Relaxed structures: ZrSi3C2Ge2

In ZrSi3C2Ge2 at 15 GPa, every Zr atom was replaced by Nb, Hf, Ta or Pb. Each began in the structure of ZrSi3C2Ge2, and the atoms and the lattice relaxed at 15 GPa within its symmetry.

NbSi3C2Ge2 (P3m1), at 15 GPa, relaxed in PBEsol (VASP):
{"group": "P3m1", "cell": {"a": 2.975, "c": 13.521}, "sites": [["C", "1b", "1/3", "2/3", 0.0366], ["C", "1c", "2/3", "1/3", 0.22], ["Ge", "1b", "1/3", "2/3", 0.486], ["Ge", "1c", "2/3", "1/3", 0.8174], ["Nb", "1b", "1/3", "2/3", 0.6707], ["Si", "1b", "1/3", "2/3", 0.1735], ["Si", "1c", "2/3", "1/3", 0.3566], ["Si", "1c", "2/3", "1/3", 0.9893]]}

HfSi3C2Ge2 (P3m1), at 15 GPa, relaxed in PBEsol (VASP):
{"group": "P3m1", "cell": {"a": 2.986, "c": 13.761}, "sites": [["C", "1b", "1/3", "2/3", 0.0387], ["C", "1c", "2/3", "1/3", 0.2189], ["Ge", "1b", "1/3", "2/3", 0.4818], ["Ge", "1c", "2/3", "1/3", 0.8233], ["Hf", "1b", "1/3", "2/3", 0.6686], ["Si", "1b", "1/3", "2/3", 0.1733], ["Si", "1c", "2/3", "1/3", 0.353], ["Si", "1c", "2/3", "1/3", 0.9924]]}

TaSi3C2Ge2 (P3m1), at 15 GPa, relaxed in PBEsol (VASP):
{"group": "P3m1", "cell": {"a": 2.968, "c": 13.576}, "sites": [["C", "1b", "1/3", "2/3", 0.0365], ["C", "1c", "2/3", "1/3", 0.2194], ["Ge", "1b", "1/3", "2/3", 0.4857], ["Ge", "1c", "2/3", "1/3", 0.8185], ["Si", "1b", "1/3", "2/3", 0.173], ["Si", "1c", "2/3", "1/3", 0.3557], ["Si", "1c", "2/3", "1/3", 0.9895], ["Ta", "1b", "1/3", "2/3", 0.6717]]}

PbSi3C2Ge2 (P3m1), at 15 GPa, relaxed in PBEsol (VASP):
{"group": "P3m1", "cell": {"a": 3.049, "c": 14.168}, "sites": [["C", "1b", "1/3", "2/3", 0.046], ["C", "1c", "2/3", "1/3", 0.2201], ["Ge", "1b", "1/3", "2/3", 0.4606], ["Ge", "1c", "2/3", "1/3", 0.8357], ["Pb", "1b", "1/3", "2/3", 0.6586], ["Si", "1b", "1/3", "2/3", 0.1768], ["Si", "1c", "2/3", "1/3", 0.0021], ["Si", "1c", "2/3", "1/3", 0.3501]]}
